Monoclinic Li3Fe4NbO8 from first principles

The starting structure is Materials Project mp-1177575.

VASP relaxed the atoms and the lattice in PBE+U, with PBE PAW potentials (Li_sv, O, Fe_pv, Nb_pv), a 520 eV cutoff, Gaussian smearing of 0.05 eV, U = 5.3 eV on Fe d and 5×5×5 k-points along the computed cell's own vectors. r2SCAN was run once at that geometry, with no U, from the same starting spins. The spins are collinear and spin–orbit coupling is left out, so no moment has an orbital part. An atom's moment is the part within a sphere round it, so the atoms' moments needn't add up to the cell's. In a test, such moments on V to Ni lay typically 0.2 to 0.4 μB from measured ordered moments. In a test, a search of spin orders like the one below ended with antiparallel spins for three in four known antiferromagnets, and with parallel ones for seven in eight ferromagnets.

Computing times, on virtual CPUs of a shared Intel Xeon server
Method | k-points | Work | Runs | Total CPU time
PBE+U (VASP) | 5×5×5 | 1 cell of 16 atoms, relaxed | 6 | 3.7 h
r2SCAN (VASP) | 5×5×5 | 1 cell of 16 atoms, fixed geometry | 1 | 74 min
A total includes any relaxation, mostly from another method's geometry, and further runs for band edges, spin states, other properties or references, whose cells and meshes can differ.

The PBE+U formation energy is against the pure elements, each relaxed by the same method but with no U on Fe. It includes the fitted corrections of Wang et al. (2021) that the Materials Project uses: −0.687 eV for each O and −2.256 eV for each Fe. In a test on known compounds, such values lay typically 0.05 eV per atom from measured enthalpies, and over 0.18 in one case of ten. It doesn't show whether the crystal is stable against other compounds.

Property | Method and value
Net spin moment of the 16-atom cell | PBE+U gives 0.00 μB, r2SCAN gives 0.01 μB
Formation energy | PBE+U gives −2.074 eV/atom
Volume | PBE+U gives 10.21 Å³ per atom

In PBE+U the state given has antiparallel spins that cancel, and a gap at the computed k-points. Its spins started with sizes of 5 μB on Fe. The crystal was first relaxed from a start with parallel spins, and two other patterns of signs were then tried at that geometry. The lower lay 27 meV per atom of Fe below the first state, so it was relaxed in its turn and is the one given. The first had parallel spins, with a net moment of 16.00 μB for this cell. An order that wasn't tried may lie lower. The relaxation kept the symmetry of the atoms and their starting spins. Any distortions of under 0.02 Å were then averaged out.

The crystal is monoclinic (C2/m). Its 16-atom cell in POSCAR format:
Li3Fe4NbO8
1.0
5.2 -3.1153 -0.0125
5.2 3.1153 -0.0124
-3.67 0 5.0522
Li O Fe Nb
3 8 4 1
Direct
0.5 0 0
0 0.5 0
0 0 0.5
0.7406 0.7406 0.2372
0.7419 0.275 0.7749
0.275 0.7419 0.7749
0.2594 0.2594 0.7628
0.2498 0.2498 0.2753
0.2581 0.725 0.2251
0.725 0.2581 0.2251
0.7502 0.7502 0.7247
0 0 0
0 0.5 0.5
0.5 0 0.5
0.5 0.5 0.5
0.5 0.5 0

Spin moments in μB, in the same order of atoms:
PBE+U: 0.00 0.00 0.00 0.00 −0.03 0.03 0.00 0.00 −0.03 0.03 0.00 3.72 3.73 −3.73 −3.71 0.00
r2SCAN: 0.00 0.00 0.00 0.00 −0.05 0.05 0.00 0.00 −0.05 0.05 0.00 3.61 3.65 −3.65 −3.60 0.00